Relaxed structures: HfTa4C5

In HfTa4C5, one C atom in 20 (site 1 of 3) was replaced by N or O. All runs used one cell of 40 atoms, in which the atoms and the lattice relaxed.

N substituting for C (site 1 of 3) in HfTa4C5 (R-3m), 1 in 20, relaxed in PBEsol:
{"group": "R3m", "cell": {"a": 6.321, "c": 38.636}, "sites": [["C", "3a", 0, 0, 0.1007], ["C", "3a", 0, 0, 0.5002], ["C", "3a", 0, 0, 0.7016], ["C", "3a", 0, 0, 0.8993], ["C", "9b", 0.0001, 0.5001, 0.2982], ["C", "9b", 0.0004, 0.5002, 0.1009], ["C", "9b", 0.0004, 0.5002, 0.8993], ["C", "9b", 0.1669, 0.3338, 0.8333], ["C", "9b", 0.1671, 0.3343, 0.035], ["Hf", "3a", 0, 0, 0.0001], ["Hf", "9b", 0.1672, 0.3344, 0.3334], ["N", "3a", 0, 0, 0.2981], ["Ta", "3a", 0, 0, 0.2], ["Ta", "3a", 0, 0, 0.4012], ["Ta", "3a", 0, 0, 0.5987], ["Ta", "3a", 0, 0, 0.8001], ["Ta", "9b", 0.0002, 0.5001, 0.4012], ["Ta", "9b", 0.0012, 0.5006, 0.8001], ["Ta", "9b", 0.0061, 0.503, 0.5984], ["Ta", "9b", 0.1683, 0.3366, 0.5334]]}

O substituting for C (site 1 of 3) in HfTa4C5 (R-3m), 1 in 20, relaxed in PBEsol:
{"group": "R3m", "cell": {"a": 6.325, "c": 38.665}, "sites": [["C", "3a", 0, 0, 0.1017], ["C", "3a", 0, 0, 0.2984], ["C", "3a", 0, 0, 0.4997], ["C", "3a", 0, 0, 0.8991], ["C", "9b", 0.0008, 0.5004, 0.5001], ["C", "9b", 0.0013, 0.5007, 0.2983], ["C", "9b", 0.1668, 0.3336, 0.2324], ["C", "9b", 0.1669, 0.3337, 0.0349], ["C", "9b", 0.1674, 0.3348, 0.4338], ["Hf", "3a", 0, 0, 0], ["Hf", "9b", 0.0063, 0.5032, 0.9992], ["O", "3a", 0, 0, 0.7017], ["Ta", "3a", 0, 0, 0.1998], ["Ta", "3a", 0, 0, 0.401], ["Ta", "3a", 0, 0, 0.5989], ["Ta", "3a", 0, 0, 0.7998], ["Ta", "9b", 0.0028, 0.5014, 0.7999], ["Ta", "9b", 0.1667, 0.3334, 0.5334], ["Ta", "9b", 0.167, 0.334, 0.9321], ["Ta", "9b", 0.1759, 0.3519, 0.7358]]}
